Relaxed structures: CdHg2S3

Films of CdHg2S3 with (100) faces were cut to different thicknesses. Each has the bulk's composition, and bare surfaces. Indices refer to the conventional cell of the ordered crystal (I-4m2). On the cubic axes of the simpler crystal in which Cd and Hg aren't told apart, (100) is of the type {110}. The in-plane lattice was held at the bulk's, and all atoms relaxed.

CdHg2S3 (I-4m2), relaxed in HSE06:
{"group": "I-4m2", "cell": {"a": 4.184, "c": 17.69}, "sites": [["Cd", "2a", 0, 0, 0], ["Hg", "4e", 0, 0, 0.3338], ["S", "2c", 0, 0.5, 0.25], ["S", "4f", 0, 0.5, 0.5823]]}

The (100) surface of CdHg2S3 (I-4m2), 4.1 Å film, relaxed in HSE06:
12
Lattice="17.6741 0 0 0 4.1829 0 0 0 15.0746" pbc="T T F"
S 7.556 0 6.253
S 13.509 0 6.314
S 1.654 0 6.423
Cd 8.603 2.091 7.072
Hg 2.732 2.091 7.236
Hg 14.55 2.091 7.191
Hg 11.569 0 7.839
Hg 5.713 0 7.884
Cd 17.44 0 8.002
S 10.491 2.091 8.652
S 4.672 2.091 8.76
S 16.393 2.091 8.822

The (100) surface of CdHg2S3 (I-4m2), 4.1 Å film, relaxed in PBEsol:
12
Lattice="17.5225 0 0 0 4.1492 0 0 0 15.0746" pbc="T T F"
S 7.499 0 6.246
S 13.391 0 6.301
S 1.638 0 6.402
Cd 8.527 2.075 7.098
Hg 2.704 2.075 7.248
Hg 14.428 2.075 7.2
Hg 11.466 0 7.827
Hg 5.667 0 7.875
Cd 17.288 0 7.977
S 10.399 2.075 8.673
S 4.63 2.075 8.774
S 16.261 2.075 8.829

The (100) surface of CdHg2S3 (I-4m2), 4.1 Å film, relaxed in r2SCAN:
12
Lattice="17.6768 0 0 0 4.1862 0 0 0 15.0746" pbc="T T F"
S 7.567 0 6.24
S 13.512 0 6.296
S 1.652 0 6.405
Cd 8.598 2.093 7.091
Hg 14.553 2.093 7.204
Hg 2.729 2.093 7.25
Hg 11.567 0 7.824
Hg 5.714 0 7.871
Cd 17.436 0 7.983
S 10.491 2.093 8.67
S 4.674 2.093 8.778
S 16.405 2.093 8.835

The (100) surface of CdHg2S3 (I-4m2), 6.2 Å film, relaxed in HSE06:
18
Lattice="17.6741 0 0 0 4.1829 0 0 0 17.1492" pbc="T T F"
S 7.427 0 6.34
S 1.513 0 6.384
S 13.279 0 6.351
Cd 8.627 2.091 6.827
Hg 2.715 2.091 6.893
Hg 14.476 2.091 6.869
Cd 0.179 0 8.575
Hg 6.164 0 8.575
Hg 11.979 0 8.575
S 4.614 2.091 8.575
S 10.446 2.091 8.575
S 16.355 2.091 8.575
Hg 2.715 2.091 10.257
Cd 8.627 2.091 10.323
Hg 14.476 2.091 10.28
S 1.513 0 10.765
S 7.427 0 10.809
S 13.279 0 10.798

The (100) surface of CdHg2S3 (I-4m2), 6.2 Å film, relaxed in PBEsol:
18
Lattice="17.5225 0 0 0 4.1492 0 0 0 17.1492" pbc="T T F"
S 7.355 0 6.329
S 13.152 0 6.348
S 1.487 0 6.385
Hg 2.681 2.075 6.944
Cd 8.536 2.075 6.877
Hg 14.341 2.075 6.916
Cd 0.2 0 8.575
Hg 6.15 0 8.575
Hg 11.901 0 8.575
S 4.601 2.075 8.575
S 10.367 2.075 8.575
S 16.238 2.075 8.575
Hg 2.681 2.075 10.205
Hg 14.341 2.075 10.234
Cd 8.536 2.075 10.273
S 1.487 0 10.764
S 7.355 0 10.82
S 13.152 0 10.801

The (100) surface of CdHg2S3 (I-4m2), 6.2 Å film, relaxed in r2SCAN:
18
Lattice="17.6768 0 0 0 4.1862 0 0 0 17.1492" pbc="T T F"
S 7.428 0 6.316
S 13.267 0 6.332
S 1.503 0 6.376
Cd 8.618 2.093 6.843
Hg 2.708 2.093 6.919
Hg 14.465 2.093 6.888
Cd 0.191 0 8.575
Hg 6.206 0 8.575
Hg 12.002 0 8.575
S 4.637 2.093 8.575
S 10.448 2.093 8.575
S 16.369 2.093 8.575
Hg 2.708 2.093 10.23
Cd 8.618 2.093 10.306
Hg 14.465 2.093 10.261
S 1.503 0 10.773
S 7.428 0 10.834
S 13.267 0 10.817

The (100) surface of CdHg2S3 (I-4m2), 8.3 Å film, relaxed in HSE06:
24
Lattice="17.6741 0 0 0 4.1829 0 0 0 19.2238" pbc="T T F"
S 1.502 0 6.319
S 7.49 0 6.265
S 13.392 0 6.332
Hg 2.632 2.091 6.997
Cd 8.589 2.091 6.993
Hg 14.525 2.091 7.076
Hg 5.894 0 8.177
Hg 11.844 0 8.281
Cd 0.059 0 8.379
S 4.517 2.091 8.643
S 10.423 2.091 8.676
S 16.34 2.091 8.754
S 1.586 0 10.548
S 7.503 0 10.469
S 13.354 0 10.581
Cd 8.896 2.091 10.845
Hg 3.007 2.091 10.943
Hg 14.731 2.091 11.047
Hg 5.688 0 12.148
Hg 11.469 0 12.227
Cd 17.426 0 12.23
S 4.555 2.091 12.892
S 10.34 2.091 12.905
S 16.327 2.091 12.959

The (100) surface of CdHg2S3 (I-4m2), 8.3 Å film, relaxed in PBEsol:
24
Lattice="17.5225 0 0 0 4.1492 0 0 0 19.2238" pbc="T T F"
S 1.482 0 6.33
S 7.428 0 6.281
S 13.269 0 6.338
Hg 2.595 2.075 7.061
Cd 8.496 2.075 7.062
Hg 14.38 2.075 7.12
Hg 5.869 0 8.212
Hg 11.755 0 8.303
Cd 0.068 0 8.384
S 4.486 2.075 8.675
S 10.338 2.075 8.707
S 16.207 2.075 8.774
S 1.577 0 10.516
S 7.446 0 10.45
S 13.247 0 10.549
Cd 8.829 2.075 10.84
Hg 2.993 2.075 10.92
Hg 14.631 2.075 11.012
Hg 5.619 0 12.104
Hg 11.357 0 12.163
Cd 17.258 0 12.162
S 4.508 2.075 12.886
S 10.243 2.075 12.894
S 16.189 2.075 12.943

The (100) surface of CdHg2S3 (I-4m2), 8.3 Å film, relaxed in r2SCAN:
24
Lattice="17.6768 0 0 0 4.1862 0 0 0 19.2238" pbc="T T F"
S 1.511 0 6.299
S 7.511 0 6.256
S 13.406 0 6.315
Hg 2.626 2.093 7.04
Cd 8.57 2.093 7.055
Hg 14.525 2.093 7.123
Hg 5.875 0 8.134
Hg 11.827 0 8.234
Cd 0.056 0 8.345
S 4.526 2.093 8.675
S 10.428 2.093 8.712
S 16.362 2.093 8.781
S 7.523 0 10.443
S 1.59 0 10.512
S 13.364 0 10.549
Cd 8.895 2.093 10.879
Hg 2.989 2.093 10.989
Hg 14.714 2.093 11.089
Hg 5.686 0 12.101
Hg 11.464 0 12.184
Cd 17.408 0 12.168
S 4.567 2.093 12.909
S 10.349 2.093 12.924
S 16.349 2.093 12.968
